Relaxed structures: In4Al2N3P3

One point defect at a time was put into In4Al2N3P3: N vacancy (2-fold site); In vacancy (next to 3 N and 1 P); In vacancy (next to 1 N and 3 P). The perfect cell has 36 atoms. Its lattice was held, and the atoms relaxed.

A neutral N vacancy (2-fold site) in In4Al2N3P3 (Cm), 36-atom cell, relaxed in r2SCAN:
35
Lattice="-3.2077 -5.5628 -6.1609 -3.2077 5.5628 -6.1609 6.4253 0 -6.1661" pbc="T T T"
Al 1.536 0 -15.255
N 1.024 -1.691 -14.658
N 1.024 1.691 -14.658
N -2.401 0 -14.416
Al -2.193 0 -12.552
In 1.116 -1.753 -12.47
In 1.116 1.753 -12.47
P 2.072 -3.831 -11.589
P 2.072 3.831 -11.589
P -1.12 -1.706 -11.481
P -1.12 1.706 -11.481
P 2.455 0 -11.423
P -4.082 0 -11.23
In 2.032 -3.678 -9.035
Al 2.223 0 -8.961
In 2.032 3.678 -9.035
In -1.013 -1.868 -8.906
In -1.013 1.868 -8.906
N 1.258 -1.654 -8.49
N 1.258 1.654 -8.49
N -2.032 -3.926 -8.448
N -2.032 3.926 -8.448
N 4.078 0 -8.315
Al -2.051 0 -6.557
Al 4.2 0 -6.445
In -2.069 -3.778 -6.283
In 1.212 -1.788 -6.298
In 1.212 1.788 -6.298
In -2.069 3.778 -6.283
P -1.072 -1.729 -5.407
P -1.072 1.729 -5.407
P 2.357 0 -5.099
In -1.057 -1.822 -2.852
In -1.057 1.822 -2.852
Al 2.142 0 -2.72

A neutral N vacancy (2-fold site) in In4Al2N3P3 (Cm), 36-atom cell, relaxed in PBEsol:
35
Lattice="-3.1882 -5.5347 -6.1616 -3.1882 5.5347 -6.1616 6.3923 0 -6.1699" pbc="T T T"
Al 1.6 0 -15.212
N 1.041 -1.7 -14.652
N 1.041 1.7 -14.652
N -2.372 0 -14.437
Al -2.168 0 -12.576
In 1.118 -1.751 -12.466
In 1.118 1.751 -12.466
P 2.067 -3.825 -11.567
P 2.067 3.825 -11.567
P -1.115 -1.699 -11.465
P -1.115 1.699 -11.465
P 2.486 0 -11.44
P -4.037 0 -11.221
In 2.033 -3.666 -9.022
Al 2.207 0 -8.963
In 2.033 3.666 -9.022
In -1.024 -1.87 -8.894
In -1.024 1.87 -8.894
N 1.242 -1.65 -8.495
N 1.242 1.65 -8.495
N -2.029 -3.905 -8.442
N -2.029 3.905 -8.442
N 4.06 0 -8.336
Al -2.062 0 -6.722
Al 4.178 0 -6.473
In -2.046 -3.752 -6.278
In 1.189 -1.779 -6.308
In 1.189 1.779 -6.308
In -2.046 3.752 -6.278
P -1.097 -1.67 -5.415
P -1.097 1.67 -5.415
P 2.35 0 -5.095
In -1.053 -1.818 -2.853
In -1.053 1.818 -2.853
Al 2.125 0 -2.708

A neutral In vacancy (next to 3 N and 1 P) in In4Al2N3P3 (Cm), 36-atom cell, relaxed in r2SCAN:
35
Lattice="-3.2077 -5.5628 -6.1609 -3.2077 5.5628 -6.1609 6.4253 0 -6.1661" pbc="T T T"
N 1.107 1.699 -14.684
N 1.167 -1.634 -14.631
N -2.384 -0.062 -14.504
Al -2.185 -0.09 -12.664
In 1.003 -1.747 -12.458
In 1.1 1.797 -12.525
P 2.069 -3.805 -11.554
P -1.178 1.697 -11.559
P 2.079 3.852 -11.562
P -1.189 -1.659 -11.255
P -4.081 -0.022 -11.296
P 2.295 0.02 -11.274
In 2.123 -3.654 -9.023
In -1.105 1.728 -9.003
In 2.14 3.699 -9.003
Al 2.27 0.011 -8.878
Al -4.299 0.077 -8.889
N 1.22 1.662 -8.468
N -2.009 3.758 -8.522
N -2.26 -4.325 -8.404
N 1.651 -1.67 -8.407
N 4.145 0.068 -8.335
N -2.586 0.37 -8.233
Al -2.286 0.049 -6.506
Al 4.222 0.018 -6.492
In -2.052 -3.781 -6.424
In 1.106 -1.757 -6.418
In -2.074 3.747 -6.363
In 1.168 1.89 -6.299
P -1.163 -1.693 -5.426
P -1.123 1.702 -5.347
P 2.331 0.021 -5.142
In -1.061 -1.856 -2.848
In -1.015 1.863 -2.814
Al 2.102 -0.123 -2.747

A neutral In vacancy (next to 3 N and 1 P) in In4Al2N3P3 (Cm), 36-atom cell, relaxed in PBEsol:
35
Lattice="-3.1882 -5.5347 -6.1616 -3.1882 5.5347 -6.1616 6.3923 0 -6.1699" pbc="T T T"
N 1.098 1.693 -14.689
N 1.159 -1.638 -14.638
N -2.352 -0.056 -14.526
Al -2.153 -0.1 -12.681
In 0.986 -1.742 -12.464
In 1.097 1.785 -12.532
P -1.171 1.686 -11.551
P 2.074 3.835 -11.564
P 2.064 -3.787 -11.549
P -4.038 -0.026 -11.295
P 2.291 0.013 -11.278
P -1.185 -1.639 -11.221
In 2.1 -3.644 -9.021
In -1.086 1.726 -9.004
In 2.132 3.678 -9.016
Al 2.247 0.01 -8.879
Al -4.278 0.071 -8.888
N 1.205 1.664 -8.473
N -1.999 3.737 -8.524
N -2.24 -4.276 -8.405
N 1.616 -1.669 -8.41
N 4.128 0.066 -8.358
N -2.554 0.356 -8.257
Al -2.269 0.038 -6.522
Al 4.201 0.021 -6.51
In -2.035 -3.766 -6.418
In 1.108 -1.745 -6.412
In -2.052 3.723 -6.366
In 1.167 1.898 -6.304
P -1.153 -1.684 -5.407
P -1.114 1.68 -5.34
P 2.326 0.031 -5.139
In -1.059 -1.847 -2.84
In -1.011 1.862 -2.813
Al 2.091 -0.115 -2.744

A neutral In vacancy (next to 1 N and 3 P) in In4Al2N3P3 (Cm), 36-atom cell, relaxed in r2SCAN:
35
Lattice="-3.2077 -5.5628 -6.1609 -3.2077 5.5628 -6.1609 6.4253 0 -6.1661" pbc="T T T"
N 1.176 1.67 -14.834
N 1.196 -1.645 -14.652
N -2.316 -0.004 -14.433
Al -2.041 -0.054 -12.576
In 1.443 -1.604 -12.461
P 2.078 -3.95 -11.628
P -0.902 -1.78 -11.559
P 1.525 1.256 -11.475
P -0.698 1.599 -11.538
P 1.965 3.488 -11.542
P -3.96 -0.082 -11.324
In 2.255 -3.735 -9.042
In -1.057 -1.858 -9.002
In -1.091 1.859 -8.972
Al -4.299 0.055 -8.942
Al 2.058 0.122 -8.871
In 2.16 3.73 -8.944
N -2.019 -3.917 -8.488
N 1.199 -1.625 -8.54
N -2.05 3.875 -8.443
N -2.391 0.016 -8.34
N 3.963 -0.01 -8.343
N 1.123 1.722 -8.327
Al -2.391 -0.084 -6.491
Al 4.119 -0.137 -6.474
In -2.033 -3.878 -6.289
In 1.245 -1.902 -6.348
In -2.121 3.738 -6.257
In 1.069 1.75 -6.166
P -1.126 -1.755 -5.452
P -1.303 1.602 -5.324
P 2.301 -0.081 -5.086
In -1.12 -1.963 -2.845
In -1.097 1.833 -2.776
Al 2.175 -0.032 -2.699

A neutral In vacancy (next to 1 N and 3 P) in In4Al2N3P3 (Cm), 36-atom cell, relaxed in PBEsol:
35
Lattice="-3.1882 -5.5347 -6.1616 -3.1882 5.5347 -6.1616 6.3923 0 -6.1699" pbc="T T T"
N 1.158 1.677 -14.811
N 1.184 -1.643 -14.643
N -2.294 0.001 -14.448
Al -2.007 -0.039 -12.59
In 1.393 -1.646 -12.454
P 2.069 -3.955 -11.615
P -0.611 1.574 -11.556
P -0.928 -1.781 -11.532
P 1.64 1.157 -11.483
P 1.957 3.45 -11.549
P -3.917 -0.049 -11.314
In 2.226 -3.706 -9.035
In -1.066 -1.835 -8.975
In -1.079 1.849 -8.996
In 2.142 3.71 -8.963
Al -4.287 0.061 -8.929
Al 2.058 0.11 -8.921
N -2.015 -3.885 -8.481
N 1.188 -1.633 -8.542
N -2.041 3.849 -8.451
N 3.963 -0.022 -8.369
N 1.122 1.712 -8.351
N -2.383 0.027 -8.34
Al 4.1 -0.161 -6.496
Al -2.441 -0.026 -6.479
In -2.019 -3.83 -6.284
In 1.243 -1.904 -6.349
In -2.105 3.752 -6.26
In 1.061 1.721 -6.194
P -1.134 -1.697 -5.451
P -1.292 1.623 -5.311
P 2.299 -0.086 -5.082
In -1.116 -1.942 -2.852
In -1.087 1.822 -2.769
Al 2.16 -0.027 -2.69
